Relaxed structures: In2Ga2P3As

In In2Ga2P3As, one Ga atom in 8 (site 3 of 4) was replaced by Al, Cd or Sn. All runs used one cell of 32 atoms, in which the atoms and the lattice relaxed.

In2Ga2P3As (P1), relaxed in r2SCAN:
32
Lattice="1.7863 -4.0385 -6.7645 1.7863 4.0383 -6.7644 12.0316 -2.0192 6.79" pbc="T T T"
P 7.048 0 -10.224
As 3.002 0 -8.861
In 5.548 -0.001 -8.226
P 9.868 0 -7.066
As 6.185 -2.02 -6.789
As 6.185 2.019 -6.789
In 8.709 -2.019 -6.136
P 2.088 -2.019 -5.47
P 2.088 2.019 -5.47
P 12.561 -2.019 -5.136
In 4.568 -2.019 -4.786
In 4.568 2.019 -4.786
Ga 14.87 -2.019 -4.563
P 8.974 -2.019 -3.644
P 8.974 2.019 -3.644
P 5.262 0 -3.459
Ga 11.268 -2.019 -3.048
In 7.731 -4.038 -2.797
In 7.731 0 -2.797
As 1.216 0 -2.096
P 11.684 -4.039 -1.736
P 11.684 0 -1.736
In 3.761 0 -1.462
Ga 13.973 -4.038 -1.091
Ga 13.973 0 -1.091
P 8.082 0 -0.302
Ga 10.362 -4.038 0.31
Ga 10.362 0 0.31
In 6.923 -2.019 0.629
P 10.775 -2.019 1.628
Ga 13.084 -2.019 2.201
Ga 9.482 -2.019 3.716

In2Ga2P3As (P1), relaxed in PBEsol:
32
Lattice="1.7804 -4.0245 -6.7413 1.7804 4.0241 -6.7411 11.9792 -2.012 6.7633" pbc="T T T"
P 7.021 -0.001 -10.192
As 2.993 0 -8.832
In 5.529 -0.001 -8.2
P 9.825 0 -7.047
As 6.16 -2.013 -6.763
As 6.16 2.011 -6.763
In 8.676 -2.012 -6.115
P 2.079 -2.012 -5.45
P 2.079 2.012 -5.45
P 12.505 -2.012 -5.123
In 4.545 -2.013 -4.769
In 4.545 2.012 -4.769
Ga 14.809 -2.012 -4.552
P 8.937 -2.012 -3.632
P 8.937 2.012 -3.632
P 5.24 0 -3.451
Ga 11.227 -2.012 -3.039
In 7.697 -4.024 -2.793
In 7.697 0 -2.793
As 1.212 0 -2.09
P 11.634 -4.025 -1.732
P 11.634 0 -1.732
In 3.749 -0.001 -1.459
Ga 13.918 -4.024 -1.088
Ga 13.918 0 -1.088
P 8.045 0 -0.306
Ga 10.32 -4.024 0.306
Ga 10.32 0 0.306
In 6.896 -2.012 0.627
P 10.725 -2.012 1.619
Ga 13.029 -2.012 2.189
Ga 9.446 -2.012 3.703

In2Ga2P3As (P1), relaxed in r2SCAN+rVV10:
32
Lattice="1.7795 -4.0229 -6.7383 1.7794 4.0226 -6.7381 11.9984 -2.0113 6.7671" pbc="T T T"
P 7.026 0 -10.184
As 2.992 0 -8.826
In 5.528 -0.001 -8.194
P 9.84 0 -7.038
As 6.166 -2.012 -6.76
As 6.166 2.011 -6.76
In 8.681 -2.011 -6.11
P 2.08 -2.011 -5.448
P 2.08 2.011 -5.448
P 12.524 -2.012 -5.114
In 4.55 -2.012 -4.768
In 4.55 2.011 -4.768
Ga 14.826 -2.011 -4.542
P 8.95 -2.011 -3.627
P 8.95 2.012 -3.627
P 5.247 0 -3.445
Ga 11.237 -2.012 -3.034
In 7.705 -4.023 -2.787
In 7.705 0 -2.787
As 1.212 0 -2.088
P 11.65 -4.023 -1.726
P 11.65 0 -1.726
In 3.748 -0.001 -1.456
Ga 13.933 -4.023 -1.084
Ga 13.933 0 -1.084
P 8.06 0 -0.299
Ga 10.333 -4.023 0.311
Ga 10.333 0 0.311
In 6.901 -2.011 0.628
P 10.744 -2.012 1.625
Ga 13.047 -2.011 2.196
Ga 9.457 -2.011 3.705

In2Ga2P3As (P1), relaxed in HISS:
32
Lattice="1.7758 -4.0147 -6.7234 1.7761 4.0138 -6.7228 11.9589 -2.0062 6.7476" pbc="T T T"
P 7.005 -0.002 -10.163
As 2.991 0 -8.804
In 5.52 -0.002 -8.177
P 9.8 0 -7.024
As 6.145 -2.009 -6.75
As 6.145 2.005 -6.749
In 8.654 -2.007 -6.099
P 2.083 -2.007 -5.434
P 2.083 2.007 -5.434
P 12.485 -2.007 -5.106
In 4.546 -2.008 -4.756
In 4.546 2.006 -4.756
Ga 14.785 -2.007 -4.535
P 8.911 -2.006 -3.625
P 8.912 2.008 -3.625
P 5.229 -0.001 -3.439
Ga 11.199 -2.006 -3.031
In 7.684 -4.013 -2.78
In 7.685 0.001 -2.78
As 1.215 0 -2.081
P 11.612 -4.014 -1.727
P 11.612 0.001 -1.727
In 3.744 -0.001 -1.454
Ga 13.893 -4.014 -1.084
Ga 13.893 0.001 -1.084
P 8.024 0.001 -0.301
Ga 10.297 -4.013 0.307
Ga 10.298 0.001 0.307
In 6.878 -2.007 0.624
P 10.709 -2.006 1.617
Ga 13.009 -2.007 2.188
Ga 9.423 -2.006 3.692

Al substituting for Ga (site 3 of 4) in In2Ga2P3As (P1), 1 in 8, relaxed in r2SCAN:
32
Lattice="1.787 -4.0395 -6.7661 1.7869 4.0392 -6.766 12.0299 -2.0196 6.7899" pbc="T T T"
P 7.048 0 -10.226
As 3.002 0 -8.863
In 5.547 0 -8.229
P 9.868 -0.002 -7.069
As 6.184 -2.02 -6.791
As 6.186 2.019 -6.791
In 8.707 -2.02 -6.134
P 2.089 -2.019 -5.472
P 2.09 2.019 -5.471
P 12.56 -2.02 -5.14
In 4.569 -2.02 -4.788
In 4.57 2.019 -4.788
Ga 14.87 -2.02 -4.569
P 8.98 -2.02 -3.641
P 8.973 2.02 -3.645
P 5.261 0 -3.46
Al 11.275 -2.02 -3.051
In 7.73 -4.038 -2.799
In 7.73 -0.001 -2.799
As 1.217 0 -2.098
P 11.681 -4.039 -1.739
P 11.681 0 -1.739
In 3.762 -0.001 -1.462
Ga 13.971 -4.042 -1.093
Ga 13.971 0.003 -1.093
P 8.081 0.002 -0.303
Ga 10.362 -4.042 0.307
Ga 10.362 0.002 0.307
In 6.925 -2.02 0.628
P 10.773 -2.02 1.627
Ga 13.082 -2.02 2.199
Ga 9.48 -2.02 3.718

Al substituting for Ga (site 3 of 4) in In2Ga2P3As (P1), 1 in 8, relaxed in PBEsol:
32
Lattice="1.7814 -4.0264 -6.744 1.7814 4.026 -6.7438 11.977 -2.0129 6.7635" pbc="T T T"
P 7.021 0 -10.198
As 2.99 0 -8.836
In 5.528 0 -8.205
P 9.825 -0.002 -7.051
As 6.16 -2.013 -6.768
As 6.162 2.011 -6.767
In 8.674 -2.013 -6.112
P 2.08 -2.012 -5.452
P 2.081 2.013 -5.452
P 12.505 -2.014 -5.132
In 4.546 -2.013 -4.773
In 4.547 2.013 -4.772
Ga 14.809 -2.013 -4.56
P 8.943 -2.013 -3.628
P 8.935 2.013 -3.634
P 5.24 -0.001 -3.454
Al 11.238 -2.013 -3.041
In 7.695 -4.025 -2.795
In 7.696 -0.001 -2.795
As 1.215 0 -2.092
P 11.632 -4.029 -1.735
P 11.632 0.003 -1.735
In 3.751 -0.001 -1.46
Ga 13.916 -4.029 -1.09
Ga 13.915 0.004 -1.09
P 8.042 0.003 -0.307
Ga 10.319 -4.028 0.302
Ga 10.318 0.001 0.302
In 6.898 -2.013 0.626
P 10.722 -2.013 1.616
Ga 13.026 -2.013 2.187
Ga 9.443 -2.013 3.704

Al substituting for Ga (site 3 of 4) in In2Ga2P3As (P1), 1 in 8, relaxed in r2SCAN+rVV10:
32
Lattice="1.7803 -4.0243 -6.7406 1.7803 4.0241 -6.7405 11.9972 -2.012 6.7675" pbc="T T T"
P 7.026 0 -10.188
As 2.992 0 -8.83
In 5.528 0 -8.197
P 9.84 -0.002 -7.041
As 6.166 -2.012 -6.764
As 6.169 2.011 -6.762
In 8.679 -2.012 -6.109
P 2.081 -2.012 -5.45
P 2.082 2.012 -5.45
P 12.524 -2.012 -5.119
In 4.551 -2.012 -4.77
In 4.552 2.012 -4.77
Ga 14.827 -2.012 -4.549
P 8.955 -2.012 -3.624
P 8.948 2.012 -3.628
P 5.246 0 -3.447
Al 11.244 -2.012 -3.036
In 7.704 -4.023 -2.789
In 7.704 -0.001 -2.789
As 1.214 0 -2.09
P 11.649 -4.025 -1.729
P 11.649 0.001 -1.729
In 3.749 -0.001 -1.456
Ga 13.932 -4.027 -1.085
Ga 13.932 0.003 -1.085
P 8.059 0.002 -0.301
Ga 10.333 -4.026 0.308
Ga 10.333 0.002 0.308
In 6.905 -2.012 0.628
P 10.742 -2.012 1.623
Ga 13.045 -2.012 2.194
Ga 9.456 -2.012 3.707

Al substituting for Ga (site 3 of 4) in In2Ga2P3As (P1), 1 in 8, relaxed in HISS:
32
Lattice="1.7768 -4.0162 -6.7264 1.7771 4.0154 -6.7258 11.9558 -2.0069 6.748" pbc="T T T"
P 7.004 -0.002 -10.166
As 2.989 0 -8.81
In 5.518 -0.001 -8.18
P 9.8 -0.001 -7.029
As 6.144 -2.01 -6.754
As 6.146 2.005 -6.753
In 8.653 -2.007 -6.101
P 2.085 -2.007 -5.437
P 2.085 2.008 -5.437
P 12.486 -2.008 -5.115
In 4.548 -2.009 -4.758
In 4.548 2.007 -4.758
Ga 14.785 -2.008 -4.543
P 8.914 -2.007 -3.625
P 8.91 2.009 -3.628
P 5.228 -0.002 -3.44
Al 11.204 -2.007 -3.035
In 7.682 -4.015 -2.783
In 7.683 0 -2.783
As 1.215 0 -2.084
P 11.61 -4.018 -1.729
P 11.609 0.003 -1.729
In 3.743 -0.002 -1.454
Ga 13.89 -4.018 -1.087
Ga 13.89 0.003 -1.086
P 8.023 0.003 -0.303
Ga 10.297 -4.017 0.304
Ga 10.297 0.003 0.304
In 6.879 -2.007 0.622
P 10.706 -2.007 1.615
Ga 13.006 -2.007 2.185
Ga 9.42 -2.007 3.694

Cd substituting for Ga (site 3 of 4) in In2Ga2P3As (P1), 1 in 8, relaxed in r2SCAN:
32
Lattice="1.7955 -4.0474 -6.7989 1.7928 4.0334 -6.7913 12.1171 -2.0178 6.8272" pbc="T T T"
P 7.061 -0.029 -10.252
As 2.968 -0.003 -8.916
In 5.502 0.004 -8.281
P 9.953 -0.02 -7.094
As 6.208 -2.021 -6.844
As 6.249 1.999 -6.807
In 8.739 -2.028 -6.166
P 2.137 -2.016 -5.483
P 2.117 2.007 -5.49
P 12.712 -2.03 -5.236
In 4.616 -2.021 -4.8
In 4.583 2.011 -4.815
Ga 14.975 -2.027 -4.62
P 8.91 -2.03 -3.687
P 9.046 2.02 -3.642
P 5.294 0.009 -3.461
Cd 11.362 -2.029 -3.065
In 7.75 -4.053 -2.807
In 7.77 -0.001 -2.802
As 1.24 -0.006 -2.116
P 11.796 -4.13 -1.678
P 11.78 0.074 -1.68
In 3.767 -0.015 -1.476
Ga 14.058 -4.076 -1.068
Ga 14.038 0.023 -1.072
P 8.155 0.011 -0.295
Ga 10.467 -4.074 0.304
Ga 10.464 0.033 0.308
In 7.01 -2.025 0.645
P 10.847 -2.022 1.638
Ga 13.162 -2.026 2.206
Ga 9.567 -2.017 3.774

Cd substituting for Ga (site 3 of 4) in In2Ga2P3As (P1), 1 in 8, relaxed in PBEsol:
32
Lattice="1.7879 -4.0298 -6.7706 1.7852 4.0145 -6.7622 12.0648 -2.008 6.798" pbc="T T T"
P 7.033 -0.03 -10.21
As 2.953 -0.004 -8.882
In 5.476 0.004 -8.25
P 9.909 -0.02 -7.067
As 6.184 -2.012 -6.812
As 6.224 1.988 -6.774
In 8.704 -2.019 -6.136
P 2.126 -2.007 -5.459
P 2.105 1.997 -5.465
P 12.646 -2.021 -5.206
In 4.591 -2.012 -4.779
In 4.557 2.001 -4.794
Ga 14.909 -2.018 -4.602
P 8.888 -2.022 -3.665
P 9.009 2.011 -3.624
P 5.275 0.008 -3.448
Cd 11.32 -2.021 -3.05
In 7.714 -4.034 -2.798
In 7.737 -0.002 -2.793
As 1.234 -0.006 -2.109
P 11.742 -4.102 -1.678
P 11.725 0.064 -1.679
In 3.752 -0.016 -1.472
Ga 13.999 -4.057 -1.062
Ga 13.979 0.022 -1.066
P 8.118 0.011 -0.297
Ga 10.424 -4.054 0.303
Ga 10.42 0.031 0.307
In 6.982 -2.016 0.644
P 10.793 -2.013 1.629
Ga 13.103 -2.017 2.194
Ga 9.531 -2.007 3.759

Cd substituting for Ga (site 3 of 4) in In2Ga2P3As (P1), 1 in 8, relaxed in r2SCAN+rVV10:
32
Lattice="1.7883 -4.0311 -6.7715 1.7855 4.0167 -6.7636 12.0835 -2.0095 6.8036" pbc="T T T"
P 7.037 -0.03 -10.209
As 2.956 -0.003 -8.881
In 5.479 0.004 -8.247
P 9.924 -0.02 -7.063
As 6.19 -2.012 -6.815
As 6.231 1.99 -6.776
In 8.71 -2.02 -6.139
P 2.13 -2.008 -5.46
P 2.108 1.998 -5.468
P 12.672 -2.022 -5.21
In 4.599 -2.012 -4.781
In 4.564 2.002 -4.796
Ga 14.93 -2.019 -4.596
P 8.885 -2.023 -3.667
P 9.021 2.012 -3.623
P 5.28 0.009 -3.445
Cd 11.328 -2.022 -3.05
In 7.722 -4.038 -2.794
In 7.744 0 -2.789
As 1.236 -0.006 -2.108
P 11.762 -4.112 -1.669
P 11.744 0.072 -1.671
In 3.754 -0.015 -1.469
Ga 14.018 -4.059 -1.06
Ga 13.997 0.022 -1.064
P 8.132 0.011 -0.292
Ga 10.437 -4.056 0.307
Ga 10.433 0.031 0.311
In 6.988 -2.017 0.645
P 10.814 -2.014 1.635
Ga 13.124 -2.018 2.201
Ga 9.542 -2.009 3.76

Sn substituting for Ga (site 3 of 4) in In2Ga2P3As (P1), 1 in 8, relaxed in r2SCAN:
32
Lattice="1.8137 -4.0643 -6.8598 1.8142 4.0659 -6.8606 12.0003 -2.0325 6.8289" pbc="T T T"
P 7.057 -0.004 -10.371
As 2.985 0.003 -9.01
In 5.541 0.003 -8.363
P 9.889 0.005 -7.205
As 6.183 -2.025 -6.91
As 6.187 2.026 -6.903
In 8.72 -2.029 -6.287
P 2.126 -2.021 -5.543
P 2.117 2.023 -5.546
P 12.665 -2.031 -5.416
In 4.609 -2.027 -4.856
In 4.595 2.028 -4.862
Ga 14.943 -2.029 -4.712
P 8.887 -2.036 -3.764
P 8.981 2.035 -3.744
P 5.263 0.005 -3.508
Sn 11.363 -2.031 -3.148
In 7.716 -4.093 -2.852
In 7.732 0.027 -2.851
As 1.22 0.001 -2.135
P 11.704 -4.173 -1.715
P 11.697 0.113 -1.717
In 3.765 -0.003 -1.492
Ga 14.012 -4.081 -1.125
Ga 14.007 0.02 -1.128
P 8.071 -0.006 -0.341
Ga 10.356 -4.045 0.267
Ga 10.353 -0.019 0.268
In 6.906 -2.036 0.605
P 10.756 -2.032 1.607
Ga 13.082 -2.033 2.18
Ga 9.469 -2.03 3.713

Sn substituting for Ga (site 3 of 4) in In2Ga2P3As (P1), 1 in 8, relaxed in PBEsol:
32
Lattice="1.8075 -4.0496 -6.8365 1.8082 4.0513 -6.8373 11.9422 -2.0249 6.8011" pbc="T T T"
P 7.027 -0.003 -10.339
As 2.967 0.003 -8.983
In 5.515 0.003 -8.34
P 9.841 0.006 -7.187
As 6.156 -2.016 -6.886
As 6.156 2.017 -6.88
In 8.685 -2.022 -6.265
P 2.117 -2.013 -5.521
P 2.106 2.015 -5.524
P 12.606 -2.023 -5.406
In 4.586 -2.02 -4.839
In 4.572 2.02 -4.844
Ga 14.877 -2.021 -4.701
P 8.851 -2.03 -3.753
P 8.94 2.028 -3.736
P 5.241 0.005 -3.499
Sn 11.325 -2.023 -3.138
In 7.68 -4.078 -2.848
In 7.699 0.026 -2.847
As 1.216 0.001 -2.131
P 11.651 -4.162 -1.711
P 11.644 0.118 -1.712
In 3.751 -0.003 -1.49
Ga 13.954 -4.066 -1.121
Ga 13.948 0.023 -1.124
P 8.027 -0.008 -0.346
Ga 10.306 -4.024 0.264
Ga 10.303 -0.024 0.266
In 6.872 -2.03 0.6
P 10.702 -2.024 1.598
Ga 13.022 -2.025 2.168
Ga 9.428 -2.022 3.695

Sn substituting for Ga (site 3 of 4) in In2Ga2P3As (P1), 1 in 8, relaxed in r2SCAN+rVV10:
32
Lattice="1.8073 -4.0473 -6.8352 1.8078 4.0491 -6.8361 11.962 -2.024 6.8056" pbc="T T T"
P 7.034 -0.003 -10.333
As 2.972 0.003 -8.979
In 5.518 0.003 -8.334
P 9.858 0.006 -7.18
As 6.164 -2.016 -6.883
As 6.166 2.017 -6.876
In 8.691 -2.021 -6.264
P 2.118 -2.012 -5.522
P 2.108 2.015 -5.525
P 12.624 -2.022 -5.396
In 4.591 -2.019 -4.839
In 4.576 2.019 -4.845
Ga 14.895 -2.02 -4.693
P 8.861 -2.028 -3.75
P 8.955 2.027 -3.731
P 5.247 0.005 -3.494
Sn 11.329 -2.022 -3.136
In 7.689 -4.076 -2.843
In 7.706 0.027 -2.841
As 1.216 0.001 -2.129
P 11.667 -4.156 -1.708
P 11.66 0.113 -1.71
In 3.75 -0.003 -1.486
Ga 13.969 -4.064 -1.119
Ga 13.963 0.021 -1.122
P 8.045 -0.007 -0.34
Ga 10.323 -4.024 0.268
Ga 10.32 -0.022 0.269
In 6.881 -2.028 0.603
P 10.722 -2.023 1.604
Ga 13.041 -2.024 2.175
Ga 9.441 -2.021 3.699
